Computed properties of Co3Cu4Pt (P3m1)

This crystal was modelled from Co3Cu4Al (P3m1; itself made from Cu by substitution) by replacing Al by Pt.

How was it computed?
The geometry is from PBEsol (VASP, 500 eV cutoff) under symmetry constraints. Single-point runs followed with r2SCAN (Quantum ESPRESSO). Values from the machine-learned potential SevenNet-0 follow a separate relaxation.

Computing times, on virtual CPUs of a shared server
Method | k-points | One run
PBEsol (VASP) | 18×18×3 | not given
r2SCAN (Quantum ESPRESSO) | 18×18×3 | 87 min on 16 CPUs
SevenNet-0 | n/a | under 1 s on 1 CPU
One run is the wall time to compute the 8-atom cell from scratch, at fixed geometry with those k-points, plus any analysis of its bands, orbitals and charges, which differs between methods.

The density of states is a broadened average over interpolated bands, and can be 20% or more from the value at the Fermi level itself. The spins were started parallel, and another order may lie lower.

Where are the atoms?
Trigonal, P3m1 (No. 156), with a = 2.554 Å, c = 16.552 Å
Pt 1a (0, 0, 0.2513)
Co 1a (0, 0, 0.9935), 1a (0, 0, 0.5110), 1b (1/3, 2/3, 0.6237)
Cu 1b (1/3, 2/3, 0.1155), 1c (2/3, 1/3, 0.3871), 1a (0, 0, 0.7469), 1c (2/3, 1/3, 0.8712)

What is known of its stability?
At 0 K, SevenNet-0 finds no imaginary vibration at the zone centre. In PBEsol it is unstable against its elements.

What does the calculation predict?
Formation energy (eV/atom): PBEsol gives 0.080, SevenNet-0 gives 0.063
Spin moment per atom (μB): PBEsol gives 0.60, r2SCAN gives 0.69
Volume per atom (Å³): PBEsol gives 11.69, SevenNet-0 gives 12.17
Bulk modulus (GPa): SevenNet-0 gives 161
Density of states at E_F (states/eV per atom): PBEsol gives 0.65, r2SCAN gives 0.46

It has no band gap in PBEsol, and the states at the Fermi level are mainly Co d.